Relaxed structures: Ga5PAs4

The amount of Bi in Ga5PAs4 was varied, by putting it in place of one As atom (site 1 of 4) in cells of 40 and 10 atoms. In each cell the atoms and the lattice relaxed.

Ga5PAs4 (R3m), relaxed in LDA (SIESTA):
{"group": "R3m", "cell": {"a": 3.955, "c": 48.434}, "sites": [["As", "3a", 0, 0, 0.0504], ["As", "3a", 0, 0, 0.2489], ["As", "3a", 0, 0, 0.4511], ["As", "3a", 0, 0, 0.6496], ["Ga", "3a", 0, 0, 0], ["Ga", "3a", 0, 0, 0.1985], ["Ga", "3a", 0, 0, 0.4008], ["Ga", "3a", 0, 0, 0.5993], ["Ga", "3a", 0, 0, 0.8015], ["P", "3a", 0, 0, 0.85]]}

Bi substituting for As (site 1 of 4) in Ga5PAs4 (R3m), 6.25% Bi, relaxed in PBEsol (VASP):
{"group": "R3m", "cell": {"a": 7.992, "c": 48.869}, "sites": [["As", "3a", 0, 0, 0.2475], ["As", "3a", 0, 0, 0.4511], ["As", "3a", 0, 0, 0.6497], ["As", "9b", 0.0003, 0.5002, 0.0505], ["As", "9b", 0.0009, 0.5005, 0.249], ["As", "9b", 0.0041, 0.5021, 0.4522], ["As", "9b", 0.1693, 0.3385, 0.9819], ["Bi", "3a", 0, 0, 0.0497], ["Ga", "3a", 0, 0, 0.1975], ["Ga", "3a", 0, 0, 0.401], ["Ga", "3a", 0, 0, 0.5994], ["Ga", "3a", 0, 0, 0.8036], ["Ga", "3a", 0, 0, 0.9956], ["Ga", "9b", 0.0015, 0.5008, 0.1987], ["Ga", "9b", 0.0178, 0.5089, 0.4022], ["Ga", "9b", 0.1671, 0.3342, 0.1349], ["Ga", "9b", 0.1672, 0.3344, 0.3333], ["Ga", "9b", 0.1684, 0.3367, 0.9318], ["P", "3a", 0, 0, 0.8515], ["P", "9b", 0.1672, 0.3343, 0.1833]]}

Bi substituting for As (site 1 of 4) in Ga5PAs4 (R3m), 6.25% Bi, relaxed in LDA (SIESTA):
{"group": "R3m", "cell": {"a": 7.96, "c": 48.667}, "sites": [["As", "3a", 0, 0, 0.3503], ["As", "3a", 0, 0, 0.5489], ["As", "3a", 0, 0, 0.7525], ["As", "9b", 0.0052, 0.5026, 0.3514], ["As", "9b", 0.1668, 0.3336, 0.2828], ["As", "9b", 0.1671, 0.3342, 0.0843], ["As", "9b", 0.1687, 0.3375, 0.8811], ["Bi", "3a", 0, 0, 0.9503], ["Ga", "3a", 0, 0, 0.0044], ["Ga", "3a", 0, 0, 0.1964], ["Ga", "3a", 0, 0, 0.4006], ["Ga", "3a", 0, 0, 0.599], ["Ga", "3a", 0, 0, 0.8025], ["Ga", "9b", 0.0009, 0.5004, 0.1985], ["Ga", "9b", 0.001, 0.5005, 0], ["Ga", "9b", 0.0035, 0.5017, 0.4016], ["Ga", "9b", 0.1674, 0.3348, 0.1346], ["Ga", "9b", 0.1756, 0.3512, 0.9311], ["P", "3a", 0, 0, 0.1484], ["P", "9b", 0.0011, 0.5005, 0.1501]]}

Bi substituting for As (site 1 of 4) in Ga5PAs4 (R3m), 25% Bi, relaxed in PBEsol (VASP):
10
Lattice="2.0279 3.5124 0 -2.0279 3.5124 0 0 -2.3416 16.7094" pbc="T T T"
Bi 0 0 2.475
Ga 0 2.342 3.667
As 0 2.342 6.096
Ga 0 4.683 6.897
P 0 4.683 9.259
Ga 0 0 9.952
As 0 0 12.414
Ga 0 2.342 13.201
As 0 2.342 15.668
Ga 0 4.683 16.45

Bi substituting for As (site 1 of 4) in Ga5PAs4 (R3m), 25% Bi, relaxed in LDA (SIESTA):
10
Lattice="2.0222 3.5026 0 -2.0222 3.5026 0 0 -2.3351 16.5965" pbc="T T T"
Bi 0 0 2.466
Ga 0 2.335 3.628
As 0 2.335 6.05
Ga 0 4.67 6.841
P 0 4.67 9.196
Ga 0 0 9.882
As 0 0 12.333
Ga 0 2.335 13.115
As 0 2.335 15.568
Ga 0 4.67 16.351
